Crystal record: Cd4S2SeTe (Cmmm)

Cd4S2SeTe was built from Pb4S2SeTe (Cmmm; itself made from Pb2STe by substitution) by replacing Pb by Cd.

GPAW relaxed the cell in PBEsol, with GPAW's PBE PAW data sets, plane waves to 550 eV, Gaussian smearing of 0.02 eV. A copy was also relaxed with the machine-learned potential PET-OMAD-S.

Computing times, on virtual CPUs of a shared server
Method | k-points | One run
PBEsol (GPAW) | 4×4×6 | 93 s on 2 CPUs
LAK (VASP) | 4×4×6 | not given
PET-OMAD-S | n/a | 2.3 s on 1 CPU
One run is the wall time to compute the 8-atom cell from scratch, at fixed geometry with those k-points, plus any analysis of its bands, orbitals and charges, which differs between methods.

A machine-learned potential finds that this structure, once disturbed, distorts and gains at least 89 meV per atom. The formation energy's elemental references include the S8 molecule.

data_Cd4S2SeTe
_symmetry_space_group_name_H-M 'Cmmm'
_symmetry_Int_Tables_number 65
_cell_length_a 7.971
_cell_length_b 11.256
_cell_length_c 3.946
_cell_angle_alpha 90
_cell_angle_beta 90
_cell_angle_gamma 90
loop_
_atom_site_label
_atom_site_fract_x
_atom_site_fract_y
_atom_site_fract_z
S1 0.25 0.25 0
Se1 0 0.5 0.5
Te1 0 0 0.5
Cd1 0.261 0 0
Cd2 0 0.2547 0.5

Property | Method and value
Formation energy (eV/atom) | PBEsol gives −0.400, PET-OMAD-S gives −0.397
Volume per atom (Å³) | PBEsol gives 22.13, PET-OMAD-S gives 22.29
Bulk modulus (GPa) | PET-OMAD-S gives 67

It has no band gap in PBEsol. Local-orbital PBE in the program CP2K disagrees on the volume per atom, giving 23.95 Å³.

At 0 K, PET-OMAD-S finds it unstable, with imaginary vibration at the zone centre (down to 26i cm⁻¹).